Tetragonal CuSnF6 from first principles

CuSnF6 was derived from CuZrF6 (C2/m) by replacing Zr by Sn.

Our DFT code relaxed the cell in PBEsol, with our DFT code's soft PAW datasets, plane waves to 420 eV, Gaussian smearing of 0.1 eV. That geometry also served for r2SCAN (GPAW). A copy was also relaxed with the machine-learned potential SevenNet-l3i5.

Computing times, on virtual CPUs of a shared AMD EPYC server
Method | k-points | One run
PBEsol (our DFT code) | 8×8×9 | 2 min on 1 CPU
r2SCAN (GPAW) | 8×8×9 | not given
HLE17 (VASP) | 8×8×9 | not given
HSE06 (our DFT code) | 5×5×5 | 1.7 min on 4 CPUs
SevenNet-l3i5 | n/a | under 1 s on 1 CPU
PBEsol+DMFT (w2dynamics) | 8×8×8 | not given
One run is the wall time to compute the 8-atom cell from scratch, at fixed geometry with those k-points, plus any analysis of its bands, orbitals and charges, which differs between methods. DMFT's k-points and times are for primitive cells, which can have fewer atoms, and one run covers its bands and all the iterations of its loop.

Bulk CuSnF6 was computed with parallel spins. At its relaxed geometry under PBEsol, the lower of two antiparallel starts ends within 15 meV per magnetic atom, so the true order is left open.

Property | Method and value
Band gap (eV) | PBEsol gives 0.00, r2SCAN gives 0.72
Formation energy (eV/atom) | PBEsol gives −2.075, SevenNet-l3i5 gives −2.130
Spin moment per atom (μB) | PBEsol gives 0.12, r2SCAN gives 0.12
Volume per atom (Å³) | PBEsol gives 14.98, SevenNet-l3i5 gives 15.72
Highest TO phonon at Γ (cm⁻¹) | PBEsol gives 590, SevenNet-l3i5 gives 566

It has no band gap in PBEsol. r2SCAN in our DFT code has no result, as its relaxation didn't settle in 14 steps. TASK in the program GPAW has no result, as it didn't converge within the allowed steps. Dynamical mean-field theory (PBEsol+DMFT in w2dynamics; U = 9.4 eV and J = 0.98 eV on Cu d; a static U of 12 eV on F p) describes the paramagnet at 600 K. Such results depend on U and J, and a gap is typically 0.6 eV off. The paramagnet is an insulator, whose states are 74% Cu d just below the gap and 25% just above. It has a gap of about 5.5 eV and unscreened d moments of up to 1.0 μB.

At 0 K, PBEsol finds it unstable, with imaginary vibration at the zone centre (down to 39i cm⁻¹).

The crystal is tetragonal (I4/m). Its primitive cell in fractional coordinates:
a, b, c = 5.608, 5.608, 5.404 Å; α, β, γ = 118.81°, 118.81°, 94.1°
F 0.7374 0.2626 0
F 0.2626 0.7374 0
F 0.1847 0.1847 0.8794
F 0.8153 0.8153 0.1206
F 0.3052 0.3052 0.4899
F 0.6948 0.6948 0.5101
Cu 0 0 0
Sn 0.5 0.5 0